Relaxed structures: CaZn2GaAl

The outermost plane of Al on both faces of a (100) film of CaZn2GaAl was replaced by Cd, In or Sn. The film has 25 atoms in its cell. They relaxed, at the in-plane lattice that an earlier step gave it.

A (100) film of CaZn2GaAl, about 10 Å thick ({100} on the underlying tetragonal axes), relaxed in PBEsol:
25
Lattice="4.0744 0 0 0 11.155 0 0 0 21.1324" pbc="T T F"
Ga 2.037 1.311 6.322
Zn 2.037 9.945 6.413
Al 0 8.366 6.498
Zn 0 2.759 6.612
Ca 2.037 5.52 6.567
Al 2.037 2.779 8.543
Zn 0 4.342 8.53
Ga 0 6.801 8.488
Zn 2.037 8.381 8.507
Ca 0 11.151 8.497
Ga 2.037 1.186 10.566
Zn 0 2.788 10.566
Ca 2.037 5.571 10.566
Al 0 8.381 10.566
Zn 2.037 9.901 10.566
Al 2.037 2.779 12.59
Zn 0 4.342 12.602
Ga 0 6.801 12.645
Zn 2.037 8.381 12.625
Ca 0 11.151 12.635
Zn 0 2.759 14.52
Ca 2.037 5.52 14.566
Al 0 8.366 14.634
Zn 2.037 9.945 14.719
Ga 2.037 1.311 14.811

A (100) film of CaZn2GaAl, about 10 Å thick ({100} on the underlying tetragonal axes), relaxed in r2SCAN:
25
Lattice="4.0744 0 0 0 11.155 0 0 0 21.1324" pbc="T T F"
Ga 2.037 1.322 6.29
Zn 2.037 9.944 6.36
Ca 2.037 5.511 6.508
Al 0 8.364 6.467
Zn 0 2.757 6.581
Al 2.037 2.77 8.523
Zn 0 4.34 8.502
Ga 0 6.809 8.461
Zn 2.037 8.387 8.485
Ca 0 11.148 8.477
Ga 2.037 1.197 10.566
Zn 0 2.799 10.566
Ca 2.037 5.568 10.566
Al 0 8.372 10.566
Zn 2.037 9.897 10.566
Al 2.037 2.77 12.61
Zn 0 4.34 12.63
Zn 2.037 8.387 12.647
Ga 0 6.809 12.671
Ca 0 11.148 12.655
Zn 0 2.757 14.551
Ca 2.037 5.511 14.624
Al 0 8.364 14.665
Ga 2.037 1.322 14.842
Zn 2.037 9.944 14.772

A (100) film of CaZn2GaAl, about 10 Å thick ({100} on the underlying tetragonal axes), with Cd for the outermost Al, relaxed in PBEsol:
25
Lattice="4.0744 0 0 0 11.155 0 0 0 21.4896" pbc="T T F"
Ga 2.037 1.41 6.448
Zn 2.037 10.059 6.549
Cd 0 8.377 6.557
Zn 0 2.781 6.786
Ca 2.037 5.433 6.794
Ca 0 0.017 8.672
Al 2.037 2.765 8.743
Zn 0 4.312 8.742
Ga 0 6.767 8.678
Zn 2.037 8.338 8.738
Ga 2.037 1.168 10.745
Zn 0 2.72 10.745
Ca 2.037 5.553 10.745
Al 0 8.372 10.745
Zn 2.037 9.896 10.745
Al 2.037 2.765 12.747
Zn 0 4.312 12.747
Ca 0 0.017 12.818
Ga 0 6.767 12.811
Zn 2.037 8.338 12.751
Zn 0 2.781 14.704
Ca 2.037 5.433 14.696
Cd 0 8.377 14.933
Zn 2.037 10.059 14.94
Ga 2.037 1.41 15.042

A (100) film of CaZn2GaAl, about 10 Å thick ({100} on the underlying tetragonal axes), with Cd for the outermost Al, relaxed in r2SCAN:
25
Lattice="4.0744 0 0 0 11.155 0 0 0 21.4896" pbc="T T F"
Ga 2.037 1.424 6.424
Zn 2.037 10.057 6.445
Cd 0 8.351 6.45
Ca 2.037 5.424 6.73
Zn 0 2.773 6.769
Ca 0 -0.001 8.644
Ga 0 6.789 8.641
Al 2.037 2.759 8.728
Zn 0 4.321 8.717
Zn 2.037 8.346 8.726
Ga 2.037 1.178 10.745
Zn 0 2.741 10.745
Ca 2.037 5.564 10.745
Al 0 8.36 10.745
Zn 2.037 9.896 10.745
Ca 0 -0.001 12.845
Al 2.037 2.759 12.762
Zn 0 4.321 12.773
Ga 0 6.789 12.848
Zn 2.037 8.346 12.764
Zn 0 2.773 14.721
Ca 2.037 5.424 14.76
Cd 0 8.351 15.039
Zn 2.037 10.057 15.045
Ga 2.037 1.424 15.066

A (100) film of CaZn2GaAl, about 10 Å thick ({100} on the underlying tetragonal axes), with In for the outermost Al, relaxed in PBEsol:
25
Lattice="4.0744 0 0 0 11.155 0 0 0 21.4896" pbc="T T F"
In 0 8.233 6.302
Ga 2.037 1.358 6.506
Zn 2.037 10.002 6.577
Ca 2.037 5.463 6.728
Zn 0 2.765 6.808
Al 2.037 2.795 8.744
Zn 0 4.36 8.723
Ga 0 6.834 8.651
Zn 2.037 8.384 8.7
Ca 0 11.145 8.675
Ga 2.037 1.188 10.745
Zn 0 2.779 10.745
Ca 2.037 5.588 10.745
Al 0 8.4 10.745
Zn 2.037 9.905 10.745
Al 2.037 2.795 12.746
Zn 0 4.36 12.767
Ga 0 6.834 12.839
Zn 2.037 8.384 12.79
Ca 0 11.145 12.815
Zn 0 2.765 14.681
Ca 2.037 5.463 14.761
Zn 2.037 10.002 14.913
Ga 2.037 1.358 14.984
In 0 8.233 15.188

A (100) film of CaZn2GaAl, about 10 Å thick ({100} on the underlying tetragonal axes), with In for the outermost Al, relaxed in r2SCAN:
25
Lattice="4.0744 0 0 0 11.155 0 0 0 21.4896" pbc="T T F"
In 0 8.232 6.269
Ga 2.037 1.373 6.479
Zn 2.037 10.01 6.524
Ca 2.037 5.451 6.67
Zn 0 2.76 6.784
Ga 0 6.838 8.63
Al 2.037 2.788 8.727
Zn 0 4.357 8.697
Zn 2.037 8.384 8.689
Ca 0 11.142 8.655
Ga 2.037 1.199 10.745
Zn 0 2.788 10.745
Ca 2.037 5.584 10.745
Al 0 8.393 10.745
Zn 2.037 9.904 10.745
Al 2.037 2.788 12.763
Zn 0 4.357 12.793
Zn 2.037 8.384 12.801
Ca 0 11.142 12.835
Ga 0 6.838 12.859
Zn 0 2.76 14.706
Ca 2.037 5.451 14.819
Ga 2.037 1.373 15.011
Zn 2.037 10.01 14.965
In 0 8.232 15.221

A (100) film of CaZn2GaAl, about 10 Å thick ({100} on the underlying tetragonal axes), with Sn for the outermost Al, relaxed in PBEsol:
25
Lattice="4.0744 0 0 0 11.155 0 0 0 21.4896" pbc="T T F"
Sn 0 8.221 6.351
Ga 2.037 1.307 6.506
Zn 2.037 9.972 6.609
Ca 2.037 5.525 6.702
Zn 0 2.761 6.79
Al 2.037 2.792 8.713
Zn 0 4.368 8.695
Ga 0 6.828 8.692
Zn 2.037 8.371 8.722
Ca 0 11.133 8.667
Ga 2.037 1.216 10.745
Zn 0 2.841 10.745
Ca 2.037 5.582 10.745
Al 0 8.414 10.745
Zn 2.037 9.932 10.745
Al 2.037 2.792 12.777
Zn 0 4.368 12.795
Ga 0 6.828 12.798
Zn 2.037 8.371 12.767
Ca 0 11.133 12.822
Zn 0 2.761 14.7
Ca 2.037 5.525 14.787
Zn 2.037 9.972 14.881
Ga 2.037 1.307 14.983
Sn 0 8.221 15.139

A (100) film of CaZn2GaAl, about 10 Å thick ({100} on the underlying tetragonal axes), with Sn for the outermost Al, relaxed in r2SCAN:
25
Lattice="4.0744 0 0 0 11.155 0 0 0 21.4896" pbc="T T F"
Sn 0 8.221 6.321
Ga 2.037 1.318 6.47
Ca 2.037 5.517 6.645
Zn 2.037 9.975 6.554
Zn 0 2.758 6.761
Ca 0 11.136 8.648
Al 2.037 2.776 8.69
Zn 0 4.362 8.668
Ga 0 6.834 8.669
Zn 2.037 8.373 8.715
Ga 2.037 1.23 10.745
Zn 0 2.853 10.745
Ca 2.037 5.574 10.745
Al 0 8.406 10.745
Zn 2.037 9.934 10.745
Al 2.037 2.776 12.8
Zn 0 4.362 12.822
Ga 0 6.834 12.821
Zn 2.037 8.373 12.775
Ca 0 11.136 12.842
Zn 0 2.758 14.729
Ca 2.037 5.517 14.844
Zn 2.037 9.975 14.936
Ga 2.037 1.318 15.02
Sn 0 8.221 15.169
